Relaxed structures: Ag

A uniaxial stress strained pure Ag along [001]. Positive strain is tensile. The atoms and the rest of the lattice relaxed, so that the only stress is the imposed one.

Ag (Im-3m), relaxed in OFR2 (VASP):
{"group": "Im-3m", "cell": {"a": 3.234}, "sites": [["Ag", "2a", 0, 0, 0]]}

Ag (Im-3m), relaxed in r2SCAN+D3(BJ) (VASP):
{"group": "Im-3m", "cell": {"a": 3.241}, "sites": [["Ag", "2a", 0, 0, 0]]}

Ag (Im-3m), relaxed in LDA (SIESTA):
{"group": "Im-3m", "cell": {"a": 3.197}, "sites": [["Ag", "2a", 0, 0, 0]]}

Ag (Im-3m), +1.2% uniaxial strain along [001], relaxed in r2SCAN (VASP):
{"group": "I4/mmm", "cell": {"a": 3.241, "c": 3.307}, "sites": [["Ag", "2a", 0, 0, 0]]}

Ag (Im-3m), +1.2% uniaxial strain along [001], relaxed in PBEsol (VASP):
{"group": "I4/mmm", "cell": {"a": 3.198, "c": 3.262}, "sites": [["Ag", "2a", 0, 0, 0]]}

Ag (Im-3m), +1.2% uniaxial strain along [001], relaxed in OFR2 (VASP):
{"group": "I4/mmm", "cell": {"a": 3.207, "c": 3.273}, "sites": [["Ag", "2a", 0, 0, 0]]}

Ag (Im-3m), +1.2% uniaxial strain along [001], relaxed in r2SCAN+D3(BJ) (VASP):
{"group": "I4/mmm", "cell": {"a": 3.215, "c": 3.28}, "sites": [["Ag", "2a", 0, 0, 0]]}

Ag (Im-3m), +1.2% uniaxial strain along [001], relaxed in LDA (SIESTA):
{"group": "I4/mmm", "cell": {"a": 3.171, "c": 3.235}, "sites": [["Ag", "2a", 0, 0, 0]]}

Ag (Im-3m), +2.4% uniaxial strain along [001], relaxed in r2SCAN (VASP):
{"group": "I4/mmm", "cell": {"a": 3.221, "c": 3.346}, "sites": [["Ag", "2a", 0, 0, 0]]}

Ag (Im-3m), +2.4% uniaxial strain along [001], relaxed in PBEsol (VASP):
{"group": "I4/mmm", "cell": {"a": 3.178, "c": 3.301}, "sites": [["Ag", "2a", 0, 0, 0]]}

Ag (Im-3m), +2.4% uniaxial strain along [001], relaxed in OFR2 (VASP):
{"group": "I4/mmm", "cell": {"a": 3.187, "c": 3.311}, "sites": [["Ag", "2a", 0, 0, 0]]}

Ag (Im-3m), +2.4% uniaxial strain along [001], relaxed in r2SCAN+D3(BJ) (VASP):
{"group": "I4/mmm", "cell": {"a": 3.195, "c": 3.319}, "sites": [["Ag", "2a", 0, 0, 0]]}

Ag (Im-3m), +2.4% uniaxial strain along [001], relaxed in LDA (SIESTA):
{"group": "I4/mmm", "cell": {"a": 3.153, "c": 3.273}, "sites": [["Ag", "2a", 0, 0, 0]]}

Ag (Im-3m), +3.6% uniaxial strain along [001], relaxed in r2SCAN (VASP):
{"group": "I4/mmm", "cell": {"a": 3.202, "c": 3.385}, "sites": [["Ag", "2a", 0, 0, 0]]}

Ag (Im-3m), +3.6% uniaxial strain along [001], relaxed in PBEsol (VASP):
{"group": "I4/mmm", "cell": {"a": 3.159, "c": 3.339}, "sites": [["Ag", "2a", 0, 0, 0]]}

Ag (Im-3m), +3.6% uniaxial strain along [001], relaxed in OFR2 (VASP):
{"group": "I4/mmm", "cell": {"a": 3.169, "c": 3.35}, "sites": [["Ag", "2a", 0, 0, 0]]}

Ag (Im-3m), +3.6% uniaxial strain along [001], relaxed in r2SCAN+D3(BJ) (VASP):
{"group": "I4/mmm", "cell": {"a": 3.176, "c": 3.357}, "sites": [["Ag", "2a", 0, 0, 0]]}

Ag (Im-3m), +3.6% uniaxial strain along [001], relaxed in LDA (SIESTA):
{"group": "I4/mmm", "cell": {"a": 3.135, "c": 3.312}, "sites": [["Ag", "2a", 0, 0, 0]]}

Ag (Im-3m), +3.6% uniaxial strain along [001], other dimensions held, relaxed in r2SCAN (VASP):
{"group": "I4/mmm", "cell": {"a": 3.268, "c": 3.385}, "sites": [["Ag", "2a", 0, 0, 0]]}

Ag (Im-3m), +3.6% uniaxial strain along [001], other dimensions held, relaxed in PBEsol (VASP):
{"group": "I4/mmm", "cell": {"a": 3.223, "c": 3.339}, "sites": [["Ag", "2a", 0, 0, 0]]}

Ag (Im-3m), +3.6% uniaxial strain along [001], other dimensions held, relaxed in OFR2 (VASP):
{"group": "I4/mmm", "cell": {"a": 3.234, "c": 3.35}, "sites": [["Ag", "2a", 0, 0, 0]]}

Ag (Im-3m), +3.6% uniaxial strain along [001], other dimensions held, relaxed in r2SCAN+D3(BJ) (VASP):
{"group": "I4/mmm", "cell": {"a": 3.241, "c": 3.357}, "sites": [["Ag", "2a", 0, 0, 0]]}

Ag (Im-3m), +3.6% uniaxial strain along [001], other dimensions held, relaxed in LDA (SIESTA):
{"group": "I4/mmm", "cell": {"a": 3.197, "c": 3.312}, "sites": [["Ag", "2a", 0, 0, 0]]}
